Trigonal LaAgAu3In from first principles

This crystal was built from LaCu4In (F-43m) by replacing Cu by Ag, then replacing 75% of the Ag by Au in an ordered pattern.

How was it computed?
Our DFT code relaxed the cell in r2SCAN, with our DFT code's soft PAW datasets, plane waves to 500 eV, Gaussian smearing of 0.02 eV. A copy was also relaxed with PBEsol (our DFT code) and the machine-learned potential MACE-MPA-0.

Computing times, on virtual CPUs of a shared Intel Xeon server
Method | k-points | One run
r2SCAN (our DFT code) | 6×6×6 | 2.9 min on 1 CPU
PBEsol (our DFT code) | 6×6×6 | 89 s on 1 CPU
r2SCAN+D3(BJ) (VASP) | 6×6×6 | not given
TASK (VASP) | 6×6×6 | not given
PBE0-1/3 (VASP) | 3×3×3 | not given
HSE06 (our DFT code) | 3×3×3 | 1.9 min on 1 CPU
MACE-MPA-0 | n/a | under 1 s on 1 CPU
One run is the wall time to compute the 6-atom cell from scratch, at fixed geometry with those k-points, plus any analysis of its bands, orbitals and charges, which differs between methods. Semilocal runs correct the energies, forces and stresses of HSE06 (our DFT code) for a coarse k-mesh, and a single run's time leaves them out.

Where are the atoms?
The crystal is trigonal (R3m). Its primitive cell in JSON:
{"lattice_angstrom": [[-2.8366, -2.8366, 4.0116], [0.0, -5.6732, 0.0], [2.7804, -2.8366, 3.9718]], "species": ["Au", "Au", "Au", "Ag", "In", "La"], "fractional": [[0.3762, 0.8757, 0.3718], [0.3762, 0.3762, 0.3718], [0.8757, 0.3762, 0.3718], [0.3774, 0.3774, 0.8679], [0.7462, 0.7462, 0.7614], [0.9983, 0.9983, 0.0051]]}

What is known of its stability?
At 0 K, r2SCAN finds a vibration that is very soft or unstable.

What does the calculation predict?
Formation energy (eV/atom): r2SCAN gives −0.492, PBEsol gives −0.464, MACE-MPA-0 gives −0.452
Volume per atom (Å³): r2SCAN gives 21.20, PBEsol gives 20.52, MACE-MPA-0 gives 21.63
Bulk modulus (GPa): PBEsol gives 110, MACE-MPA-0 gives 77
Shear modulus (GPa): PBEsol gives 29, MACE-MPA-0 gives 15
Debye temperature from elasticity (K): PBEsol gives 186, MACE-MPA-0 gives 134

It has no band gap in r2SCAN.